Relaxed structures: TiMo4Cr3N8

Hydrostatic pressure was applied to TiMo4Cr3N8. The atoms and the lattice relaxed at each pressure.

TiMo4Cr3N8 (P3m1), at 2 GPa, relaxed in r2SCAN (VASP):
{"group": "P3m1", "cell": {"a": 2.801, "c": 21.741}, "sites": [["Cr", "1a", 0, 0, 0.2571], ["Cr", "1a", 0, 0, 0.372], ["Cr", "1a", 0, 0, 0.7456], ["Mo", "1a", 0, 0, 0.0012], ["Mo", "1a", 0, 0, 0.1337], ["Mo", "1a", 0, 0, 0.4968], ["Mo", "1a", 0, 0, 0.869], ["N", "1b", "1/3", "2/3", 0.0703], ["N", "1b", "1/3", "2/3", 0.1966], ["N", "1b", "1/3", "2/3", 0.5616], ["N", "1b", "1/3", "2/3", 0.6896], ["N", "1c", "2/3", "1/3", 0.3135], ["N", "1c", "2/3", "1/3", 0.4283], ["N", "1c", "2/3", "1/3", 0.8065], ["N", "1c", "2/3", "1/3", 0.9327], ["Ti", "1a", 0, 0, 0.6255]]}

TiMo4Cr3N8 (P3m1), at 2 GPa, relaxed in PBEsol (Quantum ESPRESSO):
{"group": "P3m1", "cell": {"a": 2.775, "c": 21.604}, "sites": [["Cr", "1a", 0, 0, 0.2567], ["Cr", "1a", 0, 0, 0.372], ["Cr", "1a", 0, 0, 0.7459], ["Mo", "1a", 0, 0, 0.0011], ["Mo", "1a", 0, 0, 0.1334], ["Mo", "1a", 0, 0, 0.4969], ["Mo", "1a", 0, 0, 0.8693], ["N", "1b", "1/3", "2/3", 0.0697], ["N", "1b", "1/3", "2/3", 0.1968], ["N", "1b", "1/3", "2/3", 0.5615], ["N", "1b", "1/3", "2/3", 0.6898], ["N", "1c", "2/3", "1/3", 0.3136], ["N", "1c", "2/3", "1/3", 0.4283], ["N", "1c", "2/3", "1/3", 0.8062], ["N", "1c", "2/3", "1/3", 0.9334], ["Ti", "1a", 0, 0, 0.6255]]}

TiMo4Cr3N8 (P3m1), at 4 GPa, relaxed in r2SCAN (VASP):
{"group": "P3m1", "cell": {"a": 2.795, "c": 21.711}, "sites": [["Cr", "1a", 0, 0, 0.2571], ["Cr", "1a", 0, 0, 0.3719], ["Cr", "1a", 0, 0, 0.7456], ["Mo", "1a", 0, 0, 0.0012], ["Mo", "1a", 0, 0, 0.1337], ["Mo", "1a", 0, 0, 0.4969], ["Mo", "1a", 0, 0, 0.8689], ["N", "1b", "1/3", "2/3", 0.0703], ["N", "1b", "1/3", "2/3", 0.1967], ["N", "1b", "1/3", "2/3", 0.5617], ["N", "1b", "1/3", "2/3", 0.6895], ["N", "1c", "2/3", "1/3", 0.3136], ["N", "1c", "2/3", "1/3", 0.4283], ["N", "1c", "2/3", "1/3", 0.8064], ["N", "1c", "2/3", "1/3", 0.9327], ["Ti", "1a", 0, 0, 0.6255]]}

TiMo4Cr3N8 (P3m1), at 4 GPa, relaxed in PBEsol (Quantum ESPRESSO):
{"group": "P3m1", "cell": {"a": 2.769, "c": 21.575}, "sites": [["Cr", "1a", 0, 0, 0.2567], ["Cr", "1a", 0, 0, 0.372], ["Cr", "1a", 0, 0, 0.7459], ["Mo", "1a", 0, 0, 0.0011], ["Mo", "1a", 0, 0, 0.1334], ["Mo", "1a", 0, 0, 0.4969], ["Mo", "1a", 0, 0, 0.8692], ["N", "1b", "1/3", "2/3", 0.0697], ["N", "1b", "1/3", "2/3", 0.1969], ["N", "1b", "1/3", "2/3", 0.5616], ["N", "1b", "1/3", "2/3", 0.6898], ["N", "1c", "2/3", "1/3", 0.3137], ["N", "1c", "2/3", "1/3", 0.4283], ["N", "1c", "2/3", "1/3", 0.8061], ["N", "1c", "2/3", "1/3", 0.9334], ["Ti", "1a", 0, 0, 0.6255]]}

TiMo4Cr3N8 (P3m1), at 6 GPa, relaxed in r2SCAN (VASP):
{"group": "P3m1", "cell": {"a": 2.79, "c": 21.682}, "sites": [["Cr", "1a", 0, 0, 0.257], ["Cr", "1a", 0, 0, 0.3719], ["Cr", "1a", 0, 0, 0.7456], ["Mo", "1a", 0, 0, 0.0012], ["Mo", "1a", 0, 0, 0.1337], ["Mo", "1a", 0, 0, 0.4969], ["Mo", "1a", 0, 0, 0.8689], ["N", "1b", "1/3", "2/3", 0.0702], ["N", "1b", "1/3", "2/3", 0.1968], ["N", "1b", "1/3", "2/3", 0.5617], ["N", "1b", "1/3", "2/3", 0.6895], ["N", "1c", "2/3", "1/3", 0.3136], ["N", "1c", "2/3", "1/3", 0.4283], ["N", "1c", "2/3", "1/3", 0.8063], ["N", "1c", "2/3", "1/3", 0.9327], ["Ti", "1a", 0, 0, 0.6255]]}

TiMo4Cr3N8 (P3m1), at 6 GPa, relaxed in PBEsol (Quantum ESPRESSO):
{"group": "P3m1", "cell": {"a": 2.764, "c": 21.546}, "sites": [["Cr", "1a", 0, 0, 0.2567], ["Cr", "1a", 0, 0, 0.372], ["Cr", "1a", 0, 0, 0.7459], ["Mo", "1a", 0, 0, 0.0011], ["Mo", "1a", 0, 0, 0.1334], ["Mo", "1a", 0, 0, 0.4969], ["Mo", "1a", 0, 0, 0.8692], ["N", "1b", "1/3", "2/3", 0.0696], ["N", "1b", "1/3", "2/3", 0.197], ["N", "1b", "1/3", "2/3", 0.5616], ["N", "1b", "1/3", "2/3", 0.6897], ["N", "1c", "2/3", "1/3", 0.3137], ["N", "1c", "2/3", "1/3", 0.4283], ["N", "1c", "2/3", "1/3", 0.806], ["N", "1c", "2/3", "1/3", 0.9334], ["Ti", "1a", 0, 0, 0.6255]]}

TiMo4Cr3N8 (P3m1), at 8 GPa, relaxed in r2SCAN (VASP):
{"group": "P3m1", "cell": {"a": 2.784, "c": 21.653}, "sites": [["Cr", "1a", 0, 0, 0.257], ["Cr", "1a", 0, 0, 0.3719], ["Cr", "1a", 0, 0, 0.7456], ["Mo", "1a", 0, 0, 0.0012], ["Mo", "1a", 0, 0, 0.1337], ["Mo", "1a", 0, 0, 0.4969], ["Mo", "1a", 0, 0, 0.8689], ["N", "1b", "1/3", "2/3", 0.0702], ["N", "1b", "1/3", "2/3", 0.1969], ["N", "1b", "1/3", "2/3", 0.5618], ["N", "1b", "1/3", "2/3", 0.6895], ["N", "1c", "2/3", "1/3", 0.3137], ["N", "1c", "2/3", "1/3", 0.4283], ["N", "1c", "2/3", "1/3", 0.8062], ["N", "1c", "2/3", "1/3", 0.9327], ["Ti", "1a", 0, 0, 0.6255]]}

TiMo4Cr3N8 (P3m1), at 8 GPa, relaxed in PBEsol (Quantum ESPRESSO):
{"group": "P3m1", "cell": {"a": 2.758, "c": 21.518}, "sites": [["Cr", "1a", 0, 0, 0.2567], ["Cr", "1a", 0, 0, 0.372], ["Cr", "1a", 0, 0, 0.7458], ["Mo", "1a", 0, 0, 0.0011], ["Mo", "1a", 0, 0, 0.1334], ["Mo", "1a", 0, 0, 0.4969], ["Mo", "1a", 0, 0, 0.8692], ["N", "1b", "1/3", "2/3", 0.0696], ["N", "1b", "1/3", "2/3", 0.197], ["N", "1b", "1/3", "2/3", 0.5616], ["N", "1b", "1/3", "2/3", 0.6897], ["N", "1c", "2/3", "1/3", 0.3138], ["N", "1c", "2/3", "1/3", 0.4283], ["N", "1c", "2/3", "1/3", 0.8059], ["N", "1c", "2/3", "1/3", 0.9334], ["Ti", "1a", 0, 0, 0.6255]]}
